Relaxed structures: YMn2Ga4

Films of YMn2Ga4 with (101) faces were cut to different thicknesses. Each has the bulk's composition, and bare surfaces. Indices refer to the conventional cell of the ordered crystal (I4/mmm). The in-plane lattice was held at the bulk's, and all atoms relaxed.

YMn2Ga4 (I4/mmm), spin-polarized, relaxed in PBEsol:
{"group": "I4/mmm", "cell": {"a": 6.447, "c": 5.152}, "sites": [["Ga", "8h", 0.1968, 0.1968, 0.5], ["Mn", "4d", 0, 0.5, 0.25], ["Y", "2a", 0, 0, 0]]}

YMn2Ga4 (I4/mmm), spin-polarized, relaxed in r2SCAN+rVV10:
{"group": "I4/mmm", "cell": {"a": 6.607, "c": 5.269}, "sites": [["Ga", "8h", 0.1961, 0.1961, 0.5], ["Mn", "4d", 0, 0.5, 0.25], ["Y", "2a", 0, 0, 0]]}

The (101) surface of YMn2Ga4 (I4/mmm), 4.0 Å film, spin-polarized, relaxed in r2SCAN:
7
Lattice="5.3899 0.0013 0 -1.304 5.2298 0 0 0 15.4411" pbc="T T F"
Ga 0.169 1.433 6.474
Ga 2.737 4.72 6.474
Mn 0.086 4.144 6.578
Y 2.78 2.04 7.721
Mn -1.22 5.164 8.863
Ga 0.001 2.646 8.967
Ga 1.519 4.589 8.967

The (101) surface of YMn2Ga4 (I4/mmm), 4.0 Å film, spin-polarized, relaxed in PBEsol:
7
Lattice="5.2357 0.0002 0 -1.2677 5.0799 0 0 0 15.4411" pbc="T T F"
Ga 0.172 1.432 6.441
Ga 2.62 4.566 6.441
Mn 0.069 4.036 6.651
Y 2.7 1.981 7.721
Mn -1.172 5.005 8.79
Ga -0.008 2.529 9
Ga 1.512 4.475 9

The (101) surface of YMn2Ga4 (I4/mmm), 4.0 Å film, spin-polarized, relaxed in r2SCAN+rVV10:
7
Lattice="5.3632 0.0026 0 -1.2962 5.2042 0 0 0 15.4411" pbc="T T F"
Ga 0.17 1.428 6.471
Ga 2.722 4.696 6.471
Mn 0.086 4.124 6.58
Y 2.767 2.031 7.721
Mn -1.212 5.139 8.861
Ga 0 2.631 8.97
Ga 1.515 4.569 8.97

The (101) surface of YMn2Ga4 (I4/mmm), 8.0 Å film, spin-polarized, relaxed in r2SCAN:
14
Lattice="5.3899 0.0013 0 -1.304 5.2298 0 0 0 19.4655" pbc="T T F"
Ga 0.146 1.451 6.377
Ga 2.714 4.738 6.377
Mn 0.118 4.119 6.536
Y 2.746 2.066 7.491
Mn -1.183 5.135 8.698
Ga -0.138 2.634 8.913
Ga 1.497 4.727 8.913
Ga 1.453 1.392 10.553
Ga 3.087 3.485 10.553
Mn 4.133 0.983 10.768
Y 0.204 4.052 11.975
Mn 2.832 1.999 12.93
Ga 0.236 1.381 13.088
Ga 2.803 4.668 13.088

The (101) surface of YMn2Ga4 (I4/mmm), 8.0 Å film, spin-polarized, relaxed in PBEsol:
14
Lattice="5.2357 0.0002 0 -1.2677 5.0799 0 0 0 19.4655" pbc="T T F"
Ga 0.098 1.479 6.431
Ga 2.557 4.626 6.431
Mn 0.052 4.049 6.768
Y 2.628 2.037 7.552
Mn -1.177 5.009 8.756
Ga -0.179 2.567 8.946
Ga 1.434 4.632 8.946
Ga 1.43 1.311 10.52
Ga 3.043 3.375 10.52
Mn 4.041 0.933 10.709
Y 0.236 3.905 11.913
Mn 2.812 1.893 12.698
Ga 0.307 1.316 13.035
Ga 2.766 4.463 13.035

The (101) surface of YMn2Ga4 (I4/mmm), 8.0 Å film, spin-polarized, relaxed in r2SCAN+rVV10:
14
Lattice="5.3632 0.0026 0 -1.2962 5.2042 0 0 0 19.4655" pbc="T T F"
Ga 0.142 1.449 6.384
Ga 2.695 4.718 6.384
Mn 0.112 4.104 6.544
Y 2.728 2.061 7.504
Mn -1.178 5.112 8.701
Ga -0.139 2.622 8.917
Ga 1.489 4.707 8.917
Ga 1.447 1.383 10.548
Ga 3.076 3.468 10.548
Mn 4.114 0.978 10.764
Y 0.209 4.029 11.961
Mn 2.824 1.986 12.921
Ga 0.241 1.372 13.081
Ga 2.795 4.64 13.081

The (101) surface of YMn2Ga4 (I4/mmm), 12.1 Å film, spin-polarized, relaxed in r2SCAN:
21
Lattice="5.3899 0.0013 0 -1.304 5.2298 0 0 0 23.4899" pbc="T T F"
Ga 0.161 1.433 6.293
Ga 2.735 4.728 6.293
Mn 0.121 4.117 6.458
Y 2.764 2.053 7.352
Mn -1.189 5.14 8.656
Ga -0.144 2.62 8.828
Ga 1.509 4.737 8.828
Ga 1.49 1.416 10.444
Ga 3.073 3.443 10.444
Mn 4.185 0.943 10.744
Y 0.17 4.079 11.745
Mn 2.849 1.986 12.746
Ga 0.154 1.511 13.046
Ga 2.657 4.715 13.046
Ga 1.788 0.308 14.662
Ga 4.22 3.422 14.662
Mn 1.529 3.017 14.834
Y 4.27 0.876 16.138
Mn 0.219 4.04 17.032
Ga 1.483 1.495 17.197
Ga 2.995 3.43 17.197

The (101) surface of YMn2Ga4 (I4/mmm), 12.1 Å film, spin-polarized, relaxed in PBEsol:
21
Lattice="5.2357 0.0002 0 -1.2677 5.0799 0 0 0 23.4899" pbc="T T F"
Ga 0.097 1.476 6.421
Ga 2.559 4.628 6.421
Mn 0.039 4.059 6.773
Y 2.625 2.039 7.52
Mn -1.156 4.993 8.786
Ga -0.194 2.548 8.929
Ga 1.448 4.651 8.929
Ga 1.437 1.367 10.499
Ga 2.99 3.354 10.499
Mn 4.073 0.908 10.773
Y 0.164 3.961 11.745
Mn 2.759 1.935 12.717
Ga 0.159 1.476 12.991
Ga 2.574 4.569 12.991
Ga 1.79 0.295 14.561
Ga 4.116 3.272 14.561
Mn 1.485 2.93 14.704
Y 4.206 0.804 15.969
Mn 0.289 3.864 16.717
Ga 1.499 1.367 17.069
Ga 3.005 3.295 17.069

The (101) surface of YMn2Ga4 (I4/mmm), 12.1 Å film, spin-polarized, relaxed in r2SCAN+rVV10:
21
Lattice="5.3632 0.0026 0 -1.2962 5.2042 0 0 0 23.4899" pbc="T T F"
Ga 0.152 1.435 6.31
Ga 2.712 4.712 6.31
Mn 0.11 4.106 6.474
Y 2.741 2.051 7.38
Mn -1.186 5.118 8.669
Ga -0.149 2.611 8.841
Ga 1.498 4.719 8.841
Ga 1.481 1.411 10.449
Ga 3.057 3.429 10.449
Mn 4.163 0.94 10.749
Y 0.17 4.059 11.745
Mn 2.837 1.976 12.741
Ga 0.156 1.503 13.04
Ga 2.646 4.692 13.04
Ga 1.785 0.303 14.649
Ga 4.206 3.402 14.649
Mn 1.526 2.999 14.821
Y 4.258 0.866 16.11
Mn 0.23 4.012 17.016
Ga 1.484 1.479 17.18
Ga 2.992 3.409 17.18
